BaNiSi (P4/nmm)

The starting structure is a calculated one from the Open Quantum Materials Database.

VASP relaxed the cell in r2SCAN, with PBE PAW potentials (Si, Ni, Ba_sv_GW), a 520 eV cutoff, Gaussian smearing of 0.1 eV. That geometry also served for the hybrid HSE06 (VASP). A copy was also relaxed with PBEsol (VASP) and the machine-learned potential MACE-MPA-0.

Computing times, on virtual CPUs of a shared AMD EPYC server
Method | k-points | One run
r2SCAN (VASP) | 9×9×4 | not given
r2SCAN (GPAW) | 9×9×4 | 4.1 min on 8 CPUs
PBEsol (VASP) | 9×9×4 | not given
r2SCAN-L (VASP) | 9×9×4 | not given
r2SCAN+rVV10 (VASP) | 9×9×4 | not given
HSE06 (VASP) | 8×8×4 | not given
MACE-MPA-0 | n/a | under 1 s on 1 CPU
PBEsol+DMFT (w2dynamics) | 8×8×4 | not given
One run is the wall time to compute the 6-atom cell from scratch, at fixed geometry with those k-points, plus any analysis of its bands, orbitals and charges, which differs between methods. HSE06 (VASP) takes its exact exchange from every second k-point along each axis. DMFT's k-points and times are for primitive cells, which can have fewer atoms, and one run covers its bands and all the iterations of its loop.

The properties listed below are for a state with no moment on Ni. HSE06 tends to make a metal's bands too wide and its moments too large, so a GGA is often nearer to measurement. The density of states is a broadened average over interpolated bands, and can be 20% or more from the value at the Fermi level itself.

The crystal is tetragonal (P4/nmm). Its primitive cell in POSCAR format:
BaNiSi
1.0
4.0391 0 0
0 4.0391 0
0 0 9.9772
Si Ni Ba
2 2 2
Direct
0.5 0 0.8945
0 0.5 0.1055
0 0 0
0.5 0.5 0
0.5 0 0.283
0 0.5 0.717

At 0 K, PBEsol finds no imaginary vibration at the zone centre.

Formation energy (eV/atom): r2SCAN gives −0.523, PBEsol gives −0.533, MACE-MPA-0 gives −0.469
Volume per atom (Å³): r2SCAN gives 27.13, PBEsol gives 25.74, MACE-MPA-0 gives 28.09
Bulk modulus (GPa): PBEsol gives 23, MACE-MPA-0 gives 29
Density of states at E_F (states/eV per atom): r2SCAN gives 0.65, HSE06 gives 0.48, PBEsol gives 0.74
Shear modulus (GPa): PBEsol gives 14, MACE-MPA-0 gives 17
Debye temperature from elasticity (K): PBEsol gives 191, MACE-MPA-0 gives 214
Highest phonon at Γ (cm⁻¹): PBEsol gives 358, MACE-MPA-0 gives 292

It has no band gap in r2SCAN, and the states at the Fermi level are mainly Ni d. It has none in HSE06 either. Dynamical mean-field theory (PBEsol+DMFT in w2dynamics; U = 8.5 eV and J = 0.93 eV on Ni d) describes the paramagnet at 600 K. Such results depend on U and J. The paramagnet is a Fermi liquid. It has a mass enhancement of 1.1 and no large unscreened d moment.